KAlHf2O6 (P4/mmm)

This crystal was modelled from KLaTi2O6 (Amm2; itself made from BaTiO3 by substitution) by replacing Ti by Zr, then replacing Zr by Hf, then replacing La by Al.

How was it computed?
Quantum ESPRESSO relaxed the cell in PBEsol, with PseudoDojo 0.4.1 norm-conserving PBEsol pseudopotentials, cutoffs of 90 Ry for the orbitals and 360 Ry for the density, and Gaussian smearing of 0.02 eV. That geometry also served for the hybrid PBE0 (VASP) and MS2 (VASP). A copy was also relaxed with the machine-learned potential SevenNet-0.

Computing times, on virtual CPUs of a shared server
Method | k-points | One run
PBEsol (Quantum ESPRESSO) | 3×6×6 | 2.9 min on 2 CPUs
MS2 (VASP) | 3×6×6 | not given
PBE0 (VASP) | 2×3×3 | not given
SevenNet-0 | n/a | under 1 s on 1 CPU
One run is the wall time to compute the 10-atom cell from scratch, at fixed geometry with those k-points, plus any analysis of its bands, orbitals and charges, which differs between methods.

A machine-learned potential finds that this structure, once disturbed, distorts and gains at least 524 meV per atom. The PBE0 k-mesh misses a band edge, which was reached by a step of 0.27 eV along the PBEsol bands.

What does the calculation predict?
Property | Method and value
Band gap (eV) | PBEsol gives 0.14, PBE0 gives 1.94, MS2 gives 0.23
Formation energy (eV/atom) | PBEsol gives −2.500, SevenNet-0 gives −2.502
Volume per atom (Å³) | PBEsol gives 13.01, SevenNet-0 gives 13.39

What is known of its stability?
At 0 K, SevenNet-0 finds it unstable, with imaginary vibration at the zone centre (down to 332i cm⁻¹).

Where are the atoms?
The crystal is tetragonal (P4/mmm). Its primitive cell in POSCAR format:
KAlHf2O6
1.0
8.0342 0 0
0 2.8457 2.8457
0 -2.8457 2.8457
O K Hf Al
6 1 2 1
Direct
0.1989 0.996 0.496
0.1989 0.496 0.996
0 0.496 0.496
0.8011 0.996 0.496
0.8011 0.496 0.996
0.5 0.496 0.496
0.5 0.996 0.996
0.2422 0.496 0.496
0.7578 0.496 0.496
0 0.996 0.996